Orthorhombic Ta2IrCo3Ni2 from first principles

Ta2IrCo3Ni2 was built from Ta2RuCo5 (Cmmm; itself made from TaCo3 by substitution) by replacing 40% of the Co by Ni in an ordered pattern, then replacing Ru by Ir.

The geometry is from r2SCAN (our DFT code, 500 eV cutoff) under symmetry constraints. Values from the hybrid HSE06 (our DFT code), PBEsol (our DFT code) and the machine-learned potential MACE-MPA-0 follow a separate relaxation.

Computing times, on virtual CPUs of a shared AMD EPYC server
Method | k-points | One run
r2SCAN (our DFT code) | 7×7×10 | 2.6 min on 1 CPU
PBEsol (our DFT code) | 7×7×10 | 1.9 min on 1 CPU
mBEEF (VASP) | 7×7×10 | not given
r2SCAN (our DFT code, second run) | 7×7×10 | 2 min on 4 CPUs
HSE06 (our DFT code) | 6×6×8 | 91 s on 8 CPUs
MACE-MPA-0 | n/a | under 1 s on 1 CPU
PBEsol+DMFT (w2dynamics) | 10×8×8 | not given
One run is the wall time to compute the 8-atom cell from scratch, at fixed geometry with those k-points, plus any analysis of its bands, orbitals and charges, which differs between methods. DMFT's k-points and times are for primitive cells, which can have fewer atoms, and one run covers its bands and all the iterations of its loop.

r2SCAN tends to overstate a metal's moments. HSE06 tends to make a metal's bands too wide and its moments too large, so a GGA is often nearer to measurement. The density of states is a broadened average over interpolated bands, and can be 20% or more from the value at the Fermi level itself. The spins were started parallel, and another order may lie lower.

data_Ta2IrCo3Ni2
_symmetry_space_group_name_H-M 'Cmmm'
_symmetry_Int_Tables_number 65
_cell_length_a 7.246
_cell_length_b 7.406
_cell_length_c 3.716
_cell_angle_alpha 90
_cell_angle_beta 90
_cell_angle_gamma 90
loop_
_atom_site_label
_atom_site_fract_x
_atom_site_fract_y
_atom_site_fract_z
Co1 0 0 0.5
Co2 0 0.246 0
Ni1 0.25 0.25 0.5
Ir1 0 0.5 0.5
Ta1 0.24 0 0

Property | r2SCAN | HSE06 | PBEsol | MACE-MPA-0
Formation energy (eV/atom) | −0.300 | −0.262 | −0.378 | −0.362
Spin moment per atom (μB) | 0.23 | 0.24 | 0.18 | n/a
Volume per atom (Å³) | 12.46 | 12.65 | 12.27 | 12.83
Bulk modulus (GPa) | 259 | n/a | 272 | 266
Density of states at E_F (states/eV per atom) | 0.29 | 0.26 | 0.64 | n/a
Shear modulus (GPa) | 140 | n/a | 142 | 135

It has no band gap in r2SCAN. It has none in HSE06 either. The hybrid HSE12s in our DFT code has no result, as its electronic state failed the program's own checks. Dynamical mean-field theory (PBEsol+DMFT in w2dynamics; U = 7.3 eV and J = 0.88 eV on Co d; U = 8.5 eV and J = 0.93 eV on Ni d) describes the paramagnet at 600 K. Such results depend on U and J. The paramagnet is a Fermi liquid. It has a mass enhancement of 1.5 and no large unscreened d moment.

At 0 K, PBEsol finds no imaginary vibration at the zone centre.